Relaxed structures: Cu2ZnI4

One point defect at a time was put into Cu2ZnI4: I-on-Cu antisite; I vacancy; Cu interstitial. The perfect cell has 35 atoms. Its lattice was held, and the atoms relaxed.

Cu2ZnI4 (I-42m), relaxed in LDA (SIESTA):
{"group": "I-42m", "cell": {"a": 5.838, "c": 11.438}, "sites": [["Cu", "4d", 0, 0.5, 0.25], ["I", "8i", 0.2349, 0.2349, 0.3797], ["Zn", "2a", 0, 0, 0]]}

A neutral I-on-Cu antisite in Cu2ZnI4 (I-42m), 35-atom cell, relaxed in r2SCAN (our DFT code):
35
Lattice="9.1083 -3.0361 5.9555 -9.1083 3.0361 5.9555 -3.0361 -9.1083 -5.9555" pbc="T T T"
Cu -0.057 -9.208 -3.139
Cu -2.824 -6.141 -2.854
I 1.369 -7.658 -1.577
I -1.421 -4.441 -1.494
I -4.275 -7.591 -1.348
Zn -5.904 -6.115 -0.036
Zn -0.001 -6.03 0.006
I 1.473 -10.152 1.073
I -1.41 -1.585 1.337
I -10.542 -4.499 1.402
I -1.579 -7.5 1.486
I -4.504 -4.444 1.474
I 1.568 -4.609 1.554
I 4.656 -7.717 1.662
Cu 0.012 -8.911 2.923
Cu -6.241 -3.179 2.867
Cu -0.013 -3.047 2.887
Cu 3.132 -6.089 3.032
Cu -3.062 -5.978 2.987
I -4.386 -0.037 3.121
I -4.551 -7.523 4.445
I 1.429 -1.482 4.371
I -7.48 1.623 4.406
I 1.605 -7.597 4.491
I -1.392 -4.625 4.457
I 4.624 -4.511 4.484
I -4.828 -2.144 4.959
Zn 3 -2.956 5.824
Zn -3.003 -9.092 5.918
Zn -2.762 -3.284 6.189
I 1.525 -4.51 7.384
I -4.506 1.477 7.364
I -1.426 -1.469 7.459
Cu 0.124 -2.964 8.943
Cu -2.999 0.039 8.921

A neutral I-on-Cu antisite in Cu2ZnI4 (I-42m), 35-atom cell, relaxed in PBEsol (our DFT code):
35
Lattice="8.9443 -2.9814 5.8692 -8.9443 2.9814 5.8692 -2.9814 -8.9443 -5.8692" pbc="T T T"
Cu -0.067 -9.052 -3.092
Cu -2.774 -6.023 -2.818
I 1.363 -7.552 -1.553
I -1.428 -4.33 -1.461
I -4.19 -7.493 -1.34
Zn -5.806 -6.013 -0.038
Zn -0.006 -5.925 0.005
I 1.478 -9.918 1.037
I -1.421 -1.568 1.324
I -1.587 -7.4 1.445
I -10.328 -4.392 1.375
I -4.394 -4.345 1.433
I 1.561 -4.497 1.522
I 4.543 -7.594 1.628
Cu -6.095 -3.115 2.847
Cu 0.02 -8.748 2.871
Cu -3.005 -5.874 2.936
Cu -0.022 -2.999 2.856
Cu 3.076 -5.969 2.992
I -4.314 -0.014 3.065
I 1.373 -1.435 4.324
I -4.5 -7.359 4.386
I 1.549 -7.428 4.439
I -1.33 -4.591 4.396
I 4.572 -4.454 4.436
I -7.313 1.575 4.353
I -4.762 -2.105 4.905
Zn -2.953 -8.926 5.827
Zn 2.958 -2.897 5.757
Zn -2.694 -3.233 6.097
I -4.458 1.416 7.244
I 1.484 -4.455 7.288
I -1.368 -1.412 7.341
Cu 0.121 -2.909 8.816
Cu -2.947 0.033 8.788

A neutral I-on-Cu antisite in Cu2ZnI4 (I-42m), 35-atom cell, relaxed in r2SCAN+D3(BJ)-ATM (our DFT code):
35
Lattice="9.0234 -3.0078 5.9119 -9.0234 3.0078 5.9119 -3.0078 -9.0234 -5.9119" pbc="T T T"
Cu -0.058 -9.132 -3.123
Cu -2.791 -6.088 -2.83
I 1.37 -7.6 -1.566
I -1.434 -4.38 -1.463
I -4.239 -7.554 -1.352
Zn -5.849 -6.066 -0.042
Zn -0.002 -5.976 0.005
I 1.486 -10.043 1.062
I -1.427 -1.553 1.339
I -10.421 -4.435 1.379
I -4.438 -4.388 1.435
I -1.58 -7.457 1.458
I 1.561 -4.539 1.53
I 4.597 -7.662 1.642
Cu -6.173 -3.15 2.834
Cu 0.013 -8.833 2.909
Cu -0.024 -3.01 2.873
Cu 3.101 -6.023 3.007
Cu -3.028 -5.922 2.954
I -4.357 -0.036 3.106
I -4.53 -7.422 4.419
I -1.353 -4.611 4.431
I 1.401 -1.45 4.357
I -7.406 1.597 4.4
I 1.575 -7.506 4.474
I 4.6 -4.483 4.467
I -4.778 -2.137 4.936
Zn 2.979 -2.924 5.789
Zn -2.987 -8.989 5.878
Zn -2.714 -3.268 6.155
I 1.491 -4.482 7.319
I -4.483 1.437 7.287
I -1.389 -1.435 7.392
Cu 0.121 -2.939 8.884
Cu -2.971 0.038 8.854

A neutral I-on-Cu antisite in Cu2ZnI4 (I-42m), 35-atom cell, relaxed in LDA (SIESTA):
35
Lattice="8.7567 -2.9189 5.7191 -8.7567 2.9189 5.7191 -2.9189 -8.7567 -5.7191" pbc="T T T"
Cu -0.083 -8.913 -3.057
Cu -2.646 -5.928 -2.677
I 1.347 -7.395 -1.56
I -4.153 -7.435 -1.373
I -1.463 -4.163 -1.334
Zn -5.677 -5.907 -0.044
Zn -0.012 -5.812 0
I 1.506 -9.658 0.978
I -1.601 -7.32 1.342
I -10.062 -4.247 1.29
I -4.239 -4.2 1.293
I -1.481 -1.447 1.331
I 1.545 -4.341 1.437
I 4.436 -7.497 1.618
Cu -5.901 -2.997 2.744
Cu 0.009 -8.602 2.805
Cu -2.924 -5.731 2.807
Cu -0.045 -2.897 2.774
Cu 3.001 -5.818 2.915
I -4.297 -0.04 3.017
I -4.465 -7.094 4.279
I -1.22 -4.57 4.28
I 1.307 -1.36 4.271
I -7.177 1.524 4.325
I 1.482 -7.246 4.365
I 4.515 -4.378 4.372
I -4.597 -2.169 4.866
Zn -2.946 -8.667 5.672
Zn 2.909 -2.818 5.653
Zn -2.514 -3.265 6.036
I 1.377 -4.404 7.049
I -4.408 1.305 6.975
I -1.281 -1.321 7.12
Cu 0.105 -2.858 8.603
Cu -2.885 0.045 8.565

A neutral I vacancy in Cu2ZnI4 (I-42m), 35-atom cell, spin-polarized, relaxed in r2SCAN (our DFT code):
34
Lattice="9.1083 -3.0361 5.9555 -9.1083 3.0361 5.9555 -3.0361 -9.1083 -5.9555" pbc="T T T"
Cu -2.98 -6.09 -2.954
Cu -0.06 -9.042 -2.927
I -4.509 -7.629 -1.469
I 1.561 -7.629 -1.443
I -1.523 -4.537 -1.441
Zn -6.046 -6.113 -0.015
Zn 0.033 -6.073 0.011
I 1.587 -10.626 1.488
I -7.644 -7.556 1.52
I -1.508 -7.63 1.504
I 4.559 -7.645 1.501
I 1.553 -4.551 1.526
I -10.615 -4.534 1.496
I -4.588 -4.522 1.525
I -1.521 -1.548 1.509
Cu -2.613 -5.641 2.607
Cu 0.027 -9.182 3.009
Cu 3.057 -6.111 2.986
Cu -0.011 -3.032 2.981
Cu -3.001 -0.044 2.987
Cu -6.099 -2.998 3.053
I 1.517 -7.605 4.48
I -4.57 -1.485 4.512
I 1.514 -1.52 4.496
I -7.593 1.53 4.494
I -1.436 -4.584 4.559
I 4.571 -4.642 4.553
Zn -3.296 -8.858 5.73
Zn -3.052 -3.044 5.969
Zn 3.036 -3.031 6.005
I 1.496 -4.579 7.471
I -1.491 -1.516 7.47
Cu -3.48 -0.405 8.57
Cu 0.038 -3.041 9.002

A neutral I vacancy in Cu2ZnI4 (I-42m), 35-atom cell, spin-polarized, relaxed in PBEsol (our DFT code):
34
Lattice="8.9443 -2.9814 5.8692 -8.9443 2.9814 5.8692 -2.9814 -8.9443 -5.8692" pbc="T T T"
Cu -0.052 -8.884 -2.881
Cu -2.934 -5.971 -2.906
I -4.402 -7.517 -1.44
I 1.559 -7.518 -1.412
I -1.523 -4.426 -1.412
Zn -5.937 -5.998 -0.014
Zn 0.03 -5.962 0.012
I 1.587 -10.405 1.458
I -1.506 -7.526 1.47
I 4.447 -7.529 1.476
I -10.402 -4.427 1.467
I -4.478 -4.4 1.484
I 1.55 -4.439 1.497
I -1.521 -1.546 1.481
Cu -2.558 -5.545 2.573
Cu 3.007 -5.987 2.949
Cu -0.02 -2.995 2.948
Cu 0.031 -9.007 2.957
Cu -5.987 -2.948 3.007
Cu -2.955 -0.038 2.95
I 1.463 -7.436 4.42
I 1.455 -1.47 4.436
I -7.425 1.471 4.432
I 4.521 -4.581 4.504
I -1.387 -4.535 4.516
I -4.522 -1.425 4.457
Zn -3.23 -8.708 5.648
Zn -3.003 -2.982 5.883
Zn 2.979 -2.976 5.921
I -1.431 -1.462 7.35
I -4.565 1.504 7.346
I 1.44 -4.529 7.351
Cu -3.411 -0.4 8.447
Cu 0.03 -2.99 8.858

A neutral I vacancy in Cu2ZnI4 (I-42m), 35-atom cell, spin-polarized, relaxed in r2SCAN+D3(BJ)-ATM (our DFT code):
34
Lattice="9.0234 -3.0078 5.9119 -9.0234 3.0078 5.9119 -3.0078 -9.0234 -5.9119" pbc="T T T"
Cu -0.07 -8.956 -2.912
Cu -2.956 -6.031 -2.935
I -4.451 -7.574 -1.444
I 1.558 -7.58 -1.423
I -1.527 -4.485 -1.418
Zn -5.991 -6.053 -0.013
Zn 0.029 -6.024 0.015
I 1.596 -10.507 1.457
I -1.513 -7.59 1.484
I 4.499 -7.588 1.471
I -10.517 -4.484 1.455
I -4.53 -4.467 1.51
I 1.554 -4.492 1.5
I -1.517 -1.537 1.471
Cu -2.602 -5.623 2.615
Cu 0.035 -9.101 2.986
Cu 3.035 -6.047 2.966
Cu -6.042 -2.97 3.036
Cu -0.016 -3.005 2.955
Cu -2.973 -0.042 2.965
I 1.488 -7.513 4.459
I -1.411 -4.556 4.54
I 4.553 -4.611 4.538
I 1.476 -1.491 4.475
I -4.545 -1.447 4.493
I -7.506 1.502 4.481
Zn -3.29 -8.754 5.655
Zn -3.021 -3.005 5.929
Zn 3.006 -3.002 5.962
I 1.466 -4.556 7.403
I -1.448 -1.482 7.408
I -4.58 1.525 7.413
Cu -3.415 -0.383 8.535
Cu 0.041 -3.017 8.939

A neutral Cu interstitial in Cu2ZnI4 (I-42m), 35-atom cell, relaxed in r2SCAN (our DFT code):
36
Lattice="9.1083 -3.0361 5.9555 -9.1083 3.0361 5.9555 -3.0361 -9.1083 -5.9555" pbc="T T T"
Cu -0.057 -9.206 -3.071
Cu -3.152 -6.138 -3.061
I 1.577 -7.908 -1.545
I -4.55 -7.685 -1.511
I -1.851 -4.507 -1.533
Zn 0.404 -5.656 -0.556
Zn -6.039 -6.121 0.012
I -1.302 -7.389 1.281
I 4.427 -7.653 1.411
I -1.552 -1.588 1.442
I -10.648 -4.567 1.455
I -4.595 -4.584 1.472
I 1.571 -4.493 1.781
Cu 0.063 -8.945 2.768
Cu -2.972 -6.115 2.764
Cu -3.012 0 2.909
Cu 3.158 -6.145 3.097
Cu -0.083 -2.943 3.107
Cu -6.881 -2.537 3.578
Cu -8.648 -0.76 3.568
I -4.519 -7.597 4.34
I -7.587 1.589 4.34
I -1.58 -4.591 4.433
I -4.541 -1.558 4.406
I 1.517 -7.628 4.463
I 4.62 -4.548 4.506
I 1.453 -1.435 4.525
Cu -6.93 -0.8 5.337
Zn 2.998 -3.041 5.912
Zn 9.037 -3.027 5.936
Zn -3.009 -3.087 6.045
I 1.386 -4.666 7.234
I 4.55 -1.554 7.416
I -1.522 -1.53 7.421
I -4.622 1.42 7.355
Cu -3.048 -0.027 8.854

A neutral Cu interstitial in Cu2ZnI4 (I-42m), 35-atom cell, relaxed in PBEsol (our DFT code):
36
Lattice="8.9443 -2.9814 5.8692 -8.9443 2.9814 5.8692 -2.9814 -8.9443 -5.8692" pbc="T T T"
Cu -0.051 -9.045 -3.02
Cu -3.089 -6.024 -3
I 1.592 -7.808 -1.51
I -4.441 -7.573 -1.468
I -1.855 -4.384 -1.486
Zn 0.389 -5.566 -0.529
Zn -5.941 -6.013 0.014
I -1.28 -7.247 1.227
I 4.32 -7.552 1.389
I -10.428 -4.458 1.439
I -1.546 -1.583 1.407
I -4.518 -4.455 1.455
I 1.559 -4.396 1.761
Cu 0.051 -8.794 2.726
Cu -2.916 -5.982 2.717
Cu -2.953 0 2.866
Cu 3.101 -6.04 3.05
Cu -0.085 -2.883 3.063
Cu -6.751 -2.512 3.51
Cu -8.517 -0.735 3.5
I -7.446 1.567 4.249
I -4.455 -7.423 4.263
I -4.454 -1.54 4.33
I 1.456 -7.467 4.405
I -1.516 -4.547 4.376
I 4.564 -4.489 4.452
I 1.396 -1.374 4.476
Cu -6.778 -0.759 5.256
Zn 2.935 -2.99 5.827
Zn 8.873 -2.957 5.852
Zn -2.949 -3.05 5.967
I 1.325 -4.614 7.117
I -4.57 1.358 7.236
I -1.456 -1.508 7.332
I 4.498 -1.501 7.292
Cu -2.993 -0.029 8.725

A neutral Cu interstitial in Cu2ZnI4 (I-42m), 35-atom cell, relaxed in r2SCAN+D3(BJ)-ATM (our DFT code):
36
Lattice="9.0234 -3.0078 5.9119 -9.0234 3.0078 5.9119 -3.0078 -9.0234 -5.9119" pbc="T T T"
Cu -0.053 -9.126 -3.049
Cu -3.119 -6.08 -3.032
I 1.588 -7.862 -1.521
I -4.489 -7.626 -1.475
I -1.86 -4.435 -1.506
Zn 0.386 -5.617 -0.543
Zn -5.991 -6.06 0.015
I -1.302 -7.314 1.238
I 4.367 -7.603 1.389
I -10.527 -4.505 1.438
I -1.545 -1.59 1.413
I -4.564 -4.501 1.462
I 1.565 -4.446 1.773
Cu 0.053 -8.86 2.737
Cu -2.949 -6.041 2.736
Cu -2.971 0 2.889
Cu 3.132 -6.096 3.078
Cu -0.087 -2.913 3.089
Cu -6.817 -2.529 3.544
Cu -8.582 -0.751 3.534
I -4.49 -7.503 4.312
I -7.512 1.584 4.293
I 1.477 -7.543 4.441
I -1.544 -4.577 4.415
I -4.488 -1.552 4.372
I 4.59 -4.515 4.486
I 1.42 -1.4 4.508
Cu -6.859 -0.79 5.296
Zn 2.967 -3.008 5.871
Zn 8.956 -2.989 5.893
Zn -2.972 -3.07 6.011
I 1.358 -4.636 7.17
I 4.531 -1.524 7.349
I -4.596 1.381 7.284
I -1.472 -1.519 7.373
Cu -3.015 -0.032 8.786

A neutral Cu interstitial in Cu2ZnI4 (I-42m), 35-atom cell, relaxed in LDA (SIESTA):
36
Lattice="8.7567 -2.9189 5.7191 -8.7567 2.9189 5.7191 -2.9189 -8.7567 -5.7191" pbc="T T T"
Cu -0.041 -8.895 -2.96
Cu -3.032 -5.908 -2.891
I 1.602 -7.704 -1.444
I -1.891 -4.218 -1.395
I -4.292 -7.453 -1.317
Zn 0.366 -5.448 -0.555
Zn 5.783 -11.637 -0.006
Zn -5.841 -5.881 0.035
I -1.284 -7.066 1.1
I 4.174 -7.468 1.325
I -1.527 -1.598 1.323
I 1.565 -10.195 1.359
I -10.162 -4.317 1.393
I -4.494 -4.243 1.437
I 1.531 -4.302 1.749
Cu 0.058 -8.576 2.588
Cu -2.896 -5.818 2.599
Cu -2.826 0.006 2.812
Cu 3.06 -5.943 3.002
Cu -0.107 -2.806 3.038
Cu -6.611 -2.486 3.377
Cu -8.372 -0.719 3.382
I -7.271 1.572 4.102
I -4.393 -7.225 4.171
I -4.306 -1.544 4.229
I 1.363 -7.285 4.333
I -1.463 -4.533 4.3
I 4.505 -4.395 4.375
I 1.319 -1.269 4.422
Cu -6.632 -0.751 5.098
Zn 2.876 -2.888 5.672
Zn -2.865 -3.036 5.876
I 1.264 -4.534 6.853
I -4.531 1.248 6.976
I -1.325 -1.517 7.183
Cu -2.918 -0.029 8.467
